Relaxed structures: Hf5C4N

Films of Hf5C4N with (001) faces were cut to different thicknesses. Each has the bulk's composition, and bare surfaces. The in-plane lattice was held at the bulk's, and all atoms relaxed.

Hf5C4N (I4/m), relaxed in PBEsol:
{"group": "I4/m", "cell": {"a": 7.257, "c": 4.586}, "sites": [["C", "8h", 0.0996, 0.2988, 0], ["Hf", "2a", 0, 0, 0], ["Hf", "8h", 0.1007, 0.3006, 0.5], ["N", "2b", 0, 0, 0.5]]}

The (001) surface of Hf5C4N (I4/m), 4.6 Å film, relaxed in r2SCAN:
20
Lattice="7.3062 0 0 0 7.3062 0 0 0 15.2929" pbc="T T F"
C 2.919 1.459 6.515
C 5.847 2.919 6.515
C 1.459 4.387 6.515
C 4.387 5.847 6.515
N 0 0 6.577
Hf 5.108 0.734 6.576
Hf 0.734 2.198 6.576
Hf 3.653 3.653 6.56
Hf 6.572 5.108 6.576
Hf 2.198 6.572 6.576
Hf 0 0 8.733
Hf 2.919 1.455 8.717
Hf 5.852 2.919 8.717
N 3.653 3.653 8.716
Hf 1.455 4.387 8.717
Hf 4.387 5.852 8.717
C 5.112 0.734 8.778
C 0.734 2.194 8.778
C 6.572 5.112 8.778
C 2.194 6.572 8.778

The (001) surface of Hf5C4N (I4/m), 4.6 Å film, relaxed in PBEsol:
20
Lattice="7.2569 0 0 0 7.2569 0 0 0 15.2929" pbc="T T F"
C 2.901 1.45 6.511
C 5.807 2.901 6.511
C 1.45 4.356 6.511
C 4.356 5.807 6.511
N 0 0 6.569
Hf 5.077 0.727 6.581
Hf 0.727 2.179 6.581
Hf 3.628 3.628 6.562
Hf 6.53 5.077 6.581
Hf 2.179 6.53 6.581
Hf 0 0 8.731
Hf 2.901 1.449 8.712
Hf 5.808 2.901 8.712
N 3.628 3.628 8.724
Hf 1.449 4.355 8.712
Hf 4.355 5.808 8.712
C 5.078 0.728 8.782
C 0.728 2.179 8.782
C 6.529 5.078 8.782
C 2.179 6.529 8.782

The (001) surface of Hf5C4N (I4/m), 6.9 Å film, relaxed in r2SCAN:
30
Lattice="7.3062 0 0 0 7.3062 0 0 0 17.5858" pbc="T T F"
N 0 0 6.518
C 2.923 1.462 6.48
C 5.844 2.923 6.48
C 1.462 4.383 6.48
C 4.383 5.844 6.48
Hf 5.115 0.732 6.579
Hf 0.732 2.191 6.579
Hf 3.653 3.653 6.588
Hf 6.574 5.115 6.579
Hf 2.191 6.574 6.579
Hf 0 0 8.793
C 5.12 0.733 8.793
Hf 2.915 1.45 8.793
C 0.733 2.186 8.793
Hf 5.857 2.915 8.793
N 3.653 3.653 8.793
Hf 1.45 4.391 8.793
C 6.573 5.12 8.793
Hf 4.391 5.857 8.793
C 2.186 6.573 8.793
Hf 5.115 0.732 11.007
Hf 0.732 2.191 11.007
Hf 3.653 3.653 10.998
Hf 6.574 5.115 11.007
Hf 2.191 6.574 11.007
N 0 0 11.068
C 2.923 1.462 11.106
C 5.844 2.923 11.106
C 1.462 4.383 11.106
C 4.383 5.844 11.106

The (001) surface of Hf5C4N (I4/m), 6.9 Å film, relaxed in PBEsol:
30
Lattice="7.2569 0 0 0 7.2569 0 0 0 17.5858" pbc="T T F"
N 0 0 6.513
C 2.905 1.453 6.486
C 5.804 2.905 6.486
C 1.453 4.352 6.486
C 4.352 5.804 6.486
Hf 5.086 0.725 6.592
Hf 0.725 2.171 6.592
Hf 3.628 3.628 6.607
Hf 6.532 5.086 6.592
Hf 2.171 6.532 6.592
Hf 0 0 8.793
C 5.086 0.728 8.793
Hf 2.897 1.441 8.793
C 0.728 2.171 8.793
Hf 5.816 2.897 8.793
N 3.628 3.628 8.793
Hf 1.441 4.36 8.793
C 6.529 5.086 8.793
Hf 4.36 5.816 8.793
C 2.171 6.529 8.793
Hf 5.086 0.725 10.994
Hf 0.725 2.171 10.994
Hf 3.628 3.628 10.978
Hf 6.532 5.086 10.994
Hf 2.171 6.532 10.994
N 0 0 11.072
C 2.905 1.453 11.1
C 5.804 2.905 11.1
C 1.453 4.352 11.1
C 4.352 5.804 11.1

The (001) surface of Hf5C4N (I4/m), 9.2 Å film, relaxed in r2SCAN:
40
Lattice="7.3062 0 0 0 7.3062 0 0 0 19.8786" pbc="T T F"
N 0 0 6.53
C 2.923 1.46 6.467
C 5.846 2.923 6.467
C 1.46 4.383 6.467
C 4.383 5.846 6.467
Hf 5.114 0.731 6.568
Hf 0.731 2.192 6.568
Hf 3.653 3.653 6.577
Hf 6.575 5.114 6.568
Hf 2.192 6.575 6.568
Hf 0 0 8.811
C 5.121 0.731 8.771
Hf 2.915 1.452 8.806
C 0.731 2.185 8.771
Hf 5.855 2.915 8.806
N 3.653 3.653 8.754
Hf 1.452 4.391 8.806
C 6.575 5.121 8.771
Hf 4.391 5.855 8.806
C 2.185 6.575 8.771
N 0 0 11.124
Hf 5.105 0.738 11.073
C 2.922 1.468 11.108
Hf 0.738 2.201 11.073
C 5.838 2.922 11.108
Hf 3.653 3.653 11.068
C 1.468 4.384 11.108
Hf 6.568 5.105 11.073
C 4.384 5.838 11.108
Hf 2.201 6.568 11.073
Hf 0 0 13.302
Hf 2.922 1.461 13.311
Hf 5.845 2.922 13.311
N 3.653 3.653 13.349
Hf 1.461 4.384 13.311
Hf 4.384 5.845 13.311
C 5.114 0.73 13.411
C 0.73 2.193 13.411
C 6.576 5.114 13.411
C 2.193 6.576 13.411

The (001) surface of Hf5C4N (I4/m), 9.2 Å film, relaxed in PBEsol:
40
Lattice="7.2569 0 0 0 7.2569 0 0 0 19.8786" pbc="T T F"
N 0 0 6.537
C 2.904 1.451 6.482
C 5.806 2.904 6.482
C 1.451 4.353 6.482
C 4.353 5.806 6.482
Hf 5.085 0.724 6.589
Hf 0.724 2.172 6.589
Hf 3.628 3.628 6.602
Hf 6.533 5.085 6.589
Hf 2.172 6.533 6.589
Hf 0 0 8.824
C 5.086 0.726 8.781
Hf 2.897 1.444 8.813
C 0.726 2.171 8.781
Hf 5.813 2.897 8.813
N 3.628 3.628 8.764
Hf 1.444 4.36 8.813
C 6.53 5.086 8.781
Hf 4.36 5.813 8.813
C 2.171 6.53 8.781
N 0 0 11.114
Hf 5.072 0.731 11.066
C 2.902 1.458 11.098
Hf 0.731 2.185 11.066
C 5.799 2.902 11.098
Hf 3.628 3.628 11.055
C 1.458 4.355 11.098
Hf 6.526 5.072 11.066
C 4.355 5.799 11.098
Hf 2.185 6.526 11.066
Hf 0 0 13.277
Hf 2.904 1.456 13.29
Hf 5.801 2.904 13.29
N 3.628 3.628 13.341
Hf 1.456 4.352 13.29
Hf 4.352 5.801 13.29
C 5.079 0.724 13.397
C 0.724 2.178 13.397
C 6.533 5.079 13.397
C 2.178 6.533 13.397
